Relaxed structures: NbPd2Al

Superlattices of NbPd2Al and TiPd2Al were built with (0001) interfaces. Each has n planes of Nb and then n of Ti, and n was varied. Indices refer to the conventional cell of the ordered crystal (P63/mmc). Each stands free: its atoms and lattice relaxed, so the two kinds of layer share one in-plane lattice. The two pure crystals are given unstrained, in the same structure.

TiNbPd4Al2 (P-6m2), 1 + 1 superlattice, relaxed in PBEsol (GPAW):
{"group": "P-6m2", "cell": {"a": 4.211, "c": 8.179}, "sites": [["Al", "2i", "2/3", "1/3", 0.2462], ["Nb", "1d", "1/3", "2/3", 0.5], ["Pd", "2g", 0, 0, 0.3362], ["Pd", "2h", "1/3", "2/3", 0.1639], ["Ti", "1a", 0, 0, 0]]}

TiNbPd4Al2 (P-3m1), 2 + 2 superlattice, relaxed in PBEsol (GPAW):
{"group": "P-3m1", "cell": {"a": 4.212, "c": 16.355}, "sites": [["Al", "1a", 0, 0, 0], ["Al", "1b", 0, 0, 0.5], ["Al", "2c", 0, 0, 0.2481], ["Nb", "2d", "1/3", "2/3", 0.3737], ["Pd", "2d", "1/3", "2/3", 0.0425], ["Pd", "2d", "1/3", "2/3", 0.2062], ["Pd", "2d", "1/3", "2/3", 0.543], ["Pd", "2d", "1/3", "2/3", 0.7071], ["Ti", "2d", "1/3", "2/3", 0.8757]]}
